Crystal record: CrTi3C2N2 (P3m1)

CrTi3C2N2 was built from CrMo3C2N2 (P3m1; itself made from MoN by substitution) by replacing Mo by Ti.

How was it computed?
The geometry is from r2SCAN (our DFT code, 500 eV cutoff) under symmetry constraints. Values from the hybrid HISS+SOC (our DFT code) and PBEsol (our DFT code) follow a separate relaxation.

Computing times, on virtual CPUs of a shared AMD EPYC server
Method | k-points | One run
r2SCAN (our DFT code) | 16×16×4 | 70 s on 1 CPU
PBEsol (our DFT code) | 16×16×4 | 40 s on 1 CPU
TASK (VASP) | 16×16×4 | not given
r2SCAN+rVV10 (our DFT code) | 16×16×4 | 56 s on 1 CPU
HISS+SOC (our DFT code) | 13×13×3 | 2.3 min on 16 CPUs
RPA@r2SCAN (VASP) | n/a | not given
PBEsol+DMFT (w2dynamics) | 18×18×4 | not given
One run is the wall time to compute the 8-atom cell from scratch, at fixed geometry with those k-points, plus any analysis of its bands, orbitals and charges, which differs between methods. The RPA's time for a cell covers about twenty starts of its program, on the primitive cell and several k-meshes, which count as one run. DMFT's k-points and times are for primitive cells, which can have fewer atoms, and one run covers its bands and all the iterations of its loop.

The properties listed below are for a state with no moment on Cr. The formation energy's elemental references include diamond-cubic C. HISS+SOC tends to make a metal's bands too wide and its moments too large, so a GGA is often nearer to measurement. HISS is a doubly range-separated hybrid on PBE, with exact exchange only at middle range. The density of states is a broadened average over interpolated bands, and can be 20% or more from the value at the Fermi level itself.

Where are the atoms?
The crystal is trigonal (P3m1). Its primitive cell in fractional coordinates:
a, b, c = 2.915, 2.915, 10.527 Å; α, β, γ = 90°, 90°, 120°
C 0.6667 0.3333 0.8786
C 0.3333 0.6667 0.138
N 0.3333 0.6667 0.3707
N 0.6667 0.3333 0.6148
Cr 0 0 0.2513
Ti 0 0 0.749
Ti 0 0 0.4971
Ti 0 0 0.0005

What is known of its stability?
At 0 K, PBEsol finds no imaginary vibration at the zone centre. The RPA's numerical error is about 5 meV per atom in a crystal with a clear gap and 15 in one without, or at times three times that, so it doesn't resolve smaller differences. Its formation energies count from magnetic elements whose own energies can be 0.1 to 0.2 eV per atom off. In RPA@r2SCAN (VASP), at the r2SCAN geometry, this crystal's formation energy from the elements is −0.734 eV/atom.

What does the calculation predict?
Formation energy (eV/atom): r2SCAN gives −0.830, PBEsol gives −0.826
Volume per atom (Å³): r2SCAN gives 9.68, HISS+SOC gives 9.48, PBEsol gives 9.47
Bulk modulus (GPa): r2SCAN gives 269, PBEsol gives 279
Density of states at E_F (states/eV per atom): r2SCAN gives 0.60, HISS+SOC gives 0.20, PBEsol gives 0.53
Shear modulus (GPa): r2SCAN gives 132, PBEsol gives 142
Debye temperature from elasticity (K): r2SCAN gives 777, PBEsol gives 801

It has no band gap in r2SCAN, and the states at the Fermi level are mainly Ti d and Cr d. It has none in HISS+SOC either. Dynamical mean-field theory (PBEsol+DMFT in w2dynamics; U = 5.7 eV and J = 0.7 eV on Cr d; U = 4.6 eV and J = 0.57 eV on Ti d; a static U of 6 eV on N p) describes the paramagnet at 600 K. Such results depend on U and J, and some true Mott insulators stay metals. The paramagnet is a Fermi liquid. It has a mass enhancement of 1.2 and no large unscreened d moment.